Ta10NiPt (C2/m)

Ta10NiPt was built from Ta5Pt (Cmmm) by replacing 50% of the Pt by Ni in an ordered pattern.

Method
The geometry is from r2SCAN (500 eV cutoff) under symmetry constraints. Values from the hybrid HSE06 and PBEsol follow a separate relaxation.

Computing times, on virtual CPUs of a shared Intel Xeon server
Method | k-points | One run
r2SCAN | 6×6×5 | 3.3 min on 1 CPU
PBEsol | 6×6×5 | 2 min on 1 CPU
r2SCAN (second run) | 6×6×5 | 99 s on 1 CPU
HSE06 | 6×6×5 | 71 s on 8 CPUs
One run is the wall time to compute the 12-atom cell from scratch, at fixed geometry with those k-points, plus any analysis of its bands, orbitals and charges, which differs between methods.

The properties listed below are for a state with no moment on Ni. HSE06 tends to make a metal's bands too wide and its moments too large, so a GGA is often nearer to measurement. The density of states is a broadened average over interpolated bands, and can be 20% or more from the value at the Fermi level itself.

Properties
Property | Method and value
Formation energy (eV/atom) | r2SCAN gives −0.126, HSE06 gives −0.143, PBEsol gives −0.125
Volume per atom (Å³) | r2SCAN gives 17.12, HSE06 gives 17.13, PBEsol gives 16.80
Bulk modulus (GPa) | PBEsol gives 222
Density of states within 0.4 eV of E_F (states/eV per atom) | r2SCAN gives 0.87, HSE06 gives 0.70, PBEsol gives 0.90
Shear modulus (GPa) | PBEsol gives 74
Debye temperature from elasticity (K) | PBEsol gives 273

It has no band gap in r2SCAN, and the states at the Fermi level are mainly Ta d. It has none in HSE06 either. The force field EAM disagrees on the shear modulus, giving 55 GPa.

Stability
At 0 K, r2SCAN finds it unstable, with imaginary vibration at the zone centre (down to 88i cm⁻¹).

Structure
The crystal is monoclinic (C2/m). Its primitive cell in extended XYZ format, in Å:
12
Lattice="-3.3283 0.0046 4.5887 3.3283 -0.0046 4.5887 1.6549 6.7237 0" pbc="T T T"
Ta 0 0 0
Ta 0 0 4.589
Ta -0.005 4.492 4.586
Ta 3.323 4.487 4.592
Ta 1.66 2.232 4.592
Ta -1.668 2.237 4.586
Ta -0.033 2.185 6.883
Ta 0.026 2.19 2.294
Ta 1.629 4.534 6.883
Ta 1.688 4.539 2.294
Ni 1.664 -0.002 2.294
Pt -1.664 0.002 2.294